MoHf2C3 (P63mc)

This crystal was built from MoSi2C3 (P63mc; itself made from SiC by substitution) by replacing Si by Hf.

Method
We optimised the atoms and lattice with plane-wave PBEsol in VASP, keeping the symmetry. We then ran r2SCAN (VASP) on the result. For comparison we relaxed it with the machine-learned potential PET-OMat-S.

Computing times, on virtual CPUs of a shared server
Method | k-points | One run
PBEsol (VASP) | 12×12×2 | 4.9 min on 4 CPUs
r2SCAN (VASP) | 12×12×2 | 28 min on 6 CPUs
PET-OMat-S | n/a | under 1 s on 1 CPU
One run is the wall time to compute the 12-atom cell from scratch, at fixed geometry with those k-points, plus any analysis of its bands, orbitals and charges, which differs between methods.

The density of states is a broadened average over interpolated bands, and can be 20% or more from the value at the Fermi level itself. The formation energy's elemental references include diamond-cubic C. The spins were started parallel, and another order may lie lower.

Structure
The crystal is hexagonal, P63mc (No. 186), with a = 3.560 Å, c = 15.627 Å. Its sites are C 2a (0, 0, 0.3801), 2b (2/3, 1/3, 0.2098), 2b (1/3, 2/3, 0.0183); Hf 2b (2/3, 1/3, 0.3475), 2b (1/3, 2/3, 0.1652); Mo 2a (0, 0, 0.0022).

Properties
Property | PBEsol | PET-OMat-S | r2SCAN
Formation energy (eV/atom) | −0.071 | −0.140 | n/a
Spin moment per atom (μB) | 0.04 | n/a | 0.18
Volume per atom (Å³) | 14.29 | 14.65 | n/a
Bulk modulus (GPa) | n/a | 166 | n/a
Density of states within 0.4 eV of E_F (states/eV per atom) | 0.66 | n/a | 0.50

It has no band gap in PBEsol, and the states at the Fermi level are mainly Mo d and Hf d.

Stability
At 0 K, PET-OMat-S finds no imaginary vibration in a supercell of 48 atoms.